Relaxed structures: Nb4Rh5As5

In Nb4Rh5As5, one Rh atom in 10 (7-fold site) was replaced by Fe, Ni or Pt. All runs used one cell of 28 atoms, in which the atoms and the lattice relaxed.

Nb4Rh5As5 (C2), relaxed in r2SCAN:
{"group": "C2", "cell": {"a": 13.165, "b": 5.962, "c": 9.309, "beta": 135.0}, "sites": [["As", "2b", 0, 0.25, 0.5], ["As", "4c", 0.0935, 0.7534, 0.3037], ["As", "4c", 0.2102, 0.2467, 0.1167], ["Nb", "4c", 0.0991, 0.2519, 0.2999], ["Nb", "4c", 0.2008, 0.7481, 0.1017], ["Rh", "2a", 0, 0, 0], ["Rh", "4c", 0.1063, 0.4863, 0.8171], ["Rh", "4c", 0.2108, 0.0137, 0.6045]]}

Nb4Rh5As5 (C2), relaxed in PBEsol:
{"group": "C2", "cell": {"a": 13.087, "b": 5.926, "c": 9.253, "beta": 135.0}, "sites": [["As", "2a", 0, 0.25, 0], ["As", "4c", 0.0935, 0.753, 0.8039], ["As", "4c", 0.2104, 0.2469, 0.6169], ["Nb", "4c", 0.0991, 0.2515, 0.7998], ["Nb", "4c", 0.2007, 0.7485, 0.6016], ["Rh", "2b", 0, 0, 0.5], ["Rh", "4c", 0.1059, 0.4873, 0.3159], ["Rh", "4c", 0.2101, 0.0127, 0.1042]]}

Nb4Rh5As5 (C2), relaxed in r2SCAN+rVV10:
{"group": "C2", "cell": {"a": 13.125, "b": 5.945, "c": 9.281, "beta": 135.0}, "sites": [["As", "2a", 0, 0.25, 0], ["As", "4c", 0.0935, 0.7531, 0.804], ["As", "4c", 0.2106, 0.2468, 0.6171], ["Nb", "4c", 0.0991, 0.2518, 0.7998], ["Nb", "4c", 0.2007, 0.7483, 0.6017], ["Rh", "2b", 0, 0, 0.5], ["Rh", "4c", 0.1061, 0.4868, 0.3165], ["Rh", "4c", 0.2105, 0.0133, 0.1044]]}

Fe substituting for Rh (7-fold site) in Nb4Rh5As5 (C2), 1 in 10, spin-polarized, relaxed in r2SCAN:
28
Lattice="-4.6311 -4.6408 -2.9649 4.6344 -4.6421 -2.9679 -0.0006 -9.2834 5.9337" pbc="T T T"
Nb -0.906 -7.421 -4.445
Rh 0.997 -6.588 -3.053
Rh -2.675 -8.293 -2.884
Nb -1.864 -10.197 -1.47
Nb 1.872 -8.352 -1.478
As -0.855 -7.326 -1.45
Nb -3.708 -6.495 -1.47
As 2.698 -5.51 -1.5
As -2.667 -3.767 -1.502
As 0.907 -11.25 -1.418
Fe 1.855 -12.99 0.01
Rh 0 -9.287 0.016
Rh 3.672 -7.318 -0.046
Rh -1.948 -5.624 0.095
Nb 2.748 -14.795 1.417
As 3.686 -12.033 1.441
As 0.056 -13.899 1.47
Nb -2.76 -13.011 1.464
Nb 0.952 -11.194 1.455
As -1.954 -10.114 1.506
As 1.938 -8.408 1.477
Nb -0.974 -7.445 1.545
As 0.002 -4.639 1.496
Rh -0.973 -11.968 2.869
Rh 0.971 -6.588 2.918
Rh 2.72 -10.272 3.038
As 0.876 -11.227 4.455
Rh 0.002 -9.276 5.92

Fe substituting for Rh (7-fold site) in Nb4Rh5As5 (C2), 1 in 10, spin-polarized, relaxed in PBEsol:
28
Lattice="-4.6046 -4.6115 -2.9485 4.6044 -4.6115 -2.9481 0.0003 -9.2227 5.896" pbc="T T T"
Nb -0.902 -7.373 -4.421
Rh 0.984 -6.536 -3.03
Rh -2.668 -8.244 -2.874
Nb -1.853 -10.132 -1.459
Nb 1.856 -8.298 -1.467
Nb -3.688 -6.454 -1.465
As 2.679 -5.476 -1.489
As -2.65 -3.742 -1.493
As 0.899 -11.187 -1.409
As -0.853 -7.277 -1.444
Fe 1.857 -12.897 0.022
Rh -0.004 -9.229 0.015
Rh 3.652 -7.28 -0.039
Rh -1.933 -5.586 0.089
Nb 2.731 -14.693 1.408
As 3.659 -11.954 1.428
Nb 0.949 -11.123 1.441
As 0.054 -13.807 1.452
Nb -2.745 -12.926 1.455
As -1.952 -10.046 1.5
As 1.923 -8.352 1.47
Nb -0.971 -7.4 1.539
As 0.001 -4.61 1.484
Rh -0.965 -11.896 2.852
Rh 0.959 -6.536 2.907
Rh 2.713 -10.2 3.011
As 0.871 -11.157 4.422
Rh 0.003 -9.216 5.881

Fe substituting for Rh (7-fold site) in Nb4Rh5As5 (C2), 1 in 10, spin-polarized, relaxed in r2SCAN+rVV10:
28
Lattice="-4.6178 -4.6267 -2.9567 4.6205 -4.6277 -2.9593 -0.0006 -9.2559 5.9184" pbc="T T T"
Nb -0.903 -7.398 -4.433
Rh 0.992 -6.565 -3.042
Rh -2.669 -8.269 -2.877
Nb -1.859 -10.166 -1.463
Nb 1.866 -8.327 -1.472
Nb -3.698 -6.475 -1.466
As 2.687 -5.493 -1.494
As -2.655 -3.755 -1.497
As 0.904 -11.22 -1.414
As -0.852 -7.299 -1.446
Fe 1.846 -12.953 0.009
Rh -0.001 -9.259 0.017
Rh 3.663 -7.3 -0.041
Rh -1.941 -5.605 0.093
Nb 2.74 -14.75 1.414
As 3.675 -11.994 1.437
Nb 0.948 -11.161 1.45
As 0.053 -13.858 1.466
Nb -2.753 -12.973 1.462
As -1.954 -10.084 1.504
As 1.935 -8.382 1.476
Nb -0.972 -7.424 1.542
As 0.003 -4.625 1.492
Rh -0.969 -11.935 2.863
Rh 0.966 -6.564 2.914
Rh 2.716 -10.239 3.027
As 0.873 -11.198 4.442
Rh 0.002 -9.249 5.905

Ni substituting for Rh (7-fold site) in Nb4Rh5As5 (C2), 1 in 10, relaxed in r2SCAN:
28
Lattice="-4.647 -4.6374 -2.973 4.6328 -4.6284 -2.9648 -0.0036 -9.2659 5.9378" pbc="T T T"
Nb -0.917 -7.407 -4.443
Rh 0.994 -6.566 -3.06
Rh -2.696 -8.286 -2.884
Nb -1.877 -10.18 -1.471
Nb 1.855 -8.338 -1.476
As -0.868 -7.318 -1.466
Nb -3.727 -6.487 -1.475
As 2.687 -5.497 -1.493
As -2.685 -3.768 -1.513
As 0.884 -11.258 -1.421
Rh -0.002 -9.271 0.02
Rh 3.664 -7.308 -0.048
Ni 1.889 -12.94 0.052
Rh -1.962 -5.628 0.095
Nb 2.746 -14.78 1.442
As 0.038 -13.872 1.432
As 3.68 -11.999 1.442
Nb -2.778 -12.985 1.463
Nb 0.937 -11.156 1.475
As -1.996 -10.085 1.502
As 1.945 -8.392 1.481
Nb -0.954 -7.423 1.526
As -0.005 -4.631 1.489
Rh -0.982 -11.932 2.869
Rh 0.97 -6.569 2.911
Rh 2.701 -10.251 3.044
As 0.873 -11.22 4.466
Rh -0.008 -9.26 5.919

Ni substituting for Rh (7-fold site) in Nb4Rh5As5 (C2), 1 in 10, relaxed in PBEsol:
28
Lattice="-4.6199 -4.6092 -2.9609 4.602 -4.5988 -2.9493 -0.003 -9.2035 5.9032" pbc="T T T"
Nb -0.914 -7.363 -4.425
Rh 0.979 -6.517 -3.044
Rh -2.687 -8.236 -2.877
Nb -1.866 -10.115 -1.465
Nb 1.842 -8.282 -1.47
As -0.865 -7.267 -1.461
Nb -3.704 -6.444 -1.47
As 2.664 -5.463 -1.485
As -2.667 -3.743 -1.506
As 0.874 -11.182 -1.422
Ni 1.875 -12.857 0.041
Rh -0.006 -9.211 0.02
Rh 3.644 -7.267 -0.042
Rh -1.942 -5.585 0.088
Nb 2.73 -14.68 1.429
As 0.03 -13.784 1.42
As 3.662 -11.915 1.436
Nb -2.764 -12.903 1.452
Nb 0.932 -11.086 1.459
As -1.985 -10.028 1.484
As 1.932 -8.336 1.471
Nb -0.95 -7.376 1.517
As -0.006 -4.599 1.482
Rh -0.974 -11.86 2.854
Rh 0.956 -6.52 2.899
Rh 2.688 -10.179 3.017
As 0.867 -11.149 4.436
Rh -0.008 -9.201 5.884

Ni substituting for Rh (7-fold site) in Nb4Rh5As5 (C2), 1 in 10, relaxed in r2SCAN+rVV10:
28
Lattice="-4.6334 -4.6228 -2.9663 4.6177 -4.6136 -2.9563 -0.0029 -9.2361 5.922" pbc="T T T"
Nb -0.915 -7.384 -4.433
Rh 0.988 -6.541 -3.051
Rh -2.692 -8.261 -2.878
Nb -1.871 -10.147 -1.466
Nb 1.848 -8.31 -1.472
As -0.865 -7.291 -1.463
Nb -3.716 -6.465 -1.472
As 2.675 -5.479 -1.487
As -2.673 -3.756 -1.509
As 0.881 -11.226 -1.418
Ni 1.879 -12.901 0.049
Rh -0.002 -9.241 0.02
Rh 3.655 -7.288 -0.044
Rh -1.952 -5.607 0.092
Nb 2.738 -14.731 1.438
As 0.037 -13.828 1.426
As 3.67 -11.958 1.438
Nb -2.77 -12.945 1.459
Nb 0.934 -11.121 1.469
As -1.994 -10.053 1.499
As 1.941 -8.365 1.479
Nb -0.951 -7.4 1.522
As -0.005 -4.616 1.486
Rh -0.978 -11.898 2.862
Rh 0.965 -6.544 2.908
Rh 2.696 -10.217 3.033
As 0.87 -11.189 4.453
Rh -0.008 -9.231 5.903

Pt substituting for Rh (7-fold site) in Nb4Rh5As5 (C2), 1 in 10, relaxed in r2SCAN:
28
Lattice="-4.6577 -4.6572 -2.9838 4.6669 -4.6636 -2.9881 0.0037 -9.3223 5.9743" pbc="T T T"
Nb -0.917 -7.459 -4.462
Rh 0.998 -6.629 -3.069
Rh -2.691 -8.335 -2.901
As 0.877 -11.256 -1.494
Nb -1.867 -10.241 -1.507
Nb 1.884 -8.401 -1.504
As -0.866 -7.363 -1.479
Nb -3.733 -6.531 -1.487
As 2.706 -5.539 -1.51
As -2.705 -3.791 -1.513
Rh 3.68 -7.358 -0.083
Rh 0.011 -9.319 0.006
Pt 1.944 -13.007 0.065
Rh -1.956 -5.651 0.078
Nb 2.808 -14.939 1.508
As -0.013 -13.992 1.525
Nb -2.786 -13.061 1.484
As 3.82 -12.002 1.532
Nb 0.914 -11.164 1.529
As -1.949 -10.214 1.454
As 1.978 -8.447 1.476
Nb -0.893 -7.433 1.475
As 0.002 -4.655 1.493
Rh -0.984 -12.009 2.913
Rh 0.988 -6.625 2.897
Rh 2.699 -10.314 3.074
As 0.886 -11.289 4.509
Rh -0.001 -9.325 5.967

Pt substituting for Rh (7-fold site) in Nb4Rh5As5 (C2), 1 in 10, relaxed in PBEsol:
28
Lattice="-4.6294 -4.6297 -2.9673 4.6379 -4.6354 -2.9718 0.0028 -9.2659 5.9403" pbc="T T T"
Nb -0.912 -7.416 -4.44
Rh 0.987 -6.582 -3.046
Rh -2.682 -8.289 -2.89
As 0.87 -11.187 -1.49
Nb -1.855 -10.179 -1.497
Nb 1.871 -8.35 -1.494
As -0.863 -7.316 -1.473
Nb -3.71 -6.49 -1.482
As 2.685 -5.506 -1.5
As -2.687 -3.768 -1.503
Rh 3.661 -7.321 -0.078
Rh 0.01 -9.262 0.005
Pt 1.925 -12.933 0.061
Rh -1.938 -5.613 0.073
As -1.938 -10.156 1.445
Nb 2.791 -14.849 1.499
As -0.016 -13.91 1.519
Nb -2.771 -12.982 1.477
As 3.796 -11.925 1.522
Nb 0.909 -11.097 1.516
As 1.968 -8.394 1.469
Nb -0.89 -7.391 1.466
As 0.001 -4.626 1.484
Rh -0.974 -11.947 2.901
Rh 0.977 -6.577 2.885
Rh 2.689 -10.246 3.05
As 0.88 -11.223 4.481
Rh -0.002 -9.268 5.933

Pt substituting for Rh (7-fold site) in Nb4Rh5As5 (C2), 1 in 10, relaxed in r2SCAN+rVV10:
28
Lattice="-4.6437 -4.6438 -2.9753 4.652 -4.6495 -2.9796 0.003 -9.2948 5.9573" pbc="T T T"
Nb -0.915 -7.437 -4.451
Rh 0.992 -6.606 -3.058
Rh -2.686 -8.312 -2.895
As 0.873 -11.225 -1.49
Nb -1.862 -10.21 -1.501
Nb 1.877 -8.376 -1.498
As -0.864 -7.338 -1.476
Nb -3.722 -6.511 -1.484
As 2.693 -5.522 -1.504
As -2.694 -3.781 -1.508
Rh 3.67 -7.339 -0.079
Rh 0.01 -9.291 0.006
Pt 1.933 -12.972 0.062
Rh -1.947 -5.632 0.076
Nb 2.799 -14.895 1.504
As -0.014 -13.951 1.521
Nb -2.779 -13.023 1.481
As 3.807 -11.963 1.526
Nb 0.911 -11.131 1.523
As -1.947 -10.184 1.45
As 1.975 -8.421 1.473
Nb -0.891 -7.412 1.471
As 0.002 -4.64 1.489
Rh -0.979 -11.978 2.906
Rh 0.982 -6.602 2.892
Rh 2.694 -10.281 3.062
As 0.883 -11.259 4.495
Rh -0.002 -9.297 5.95
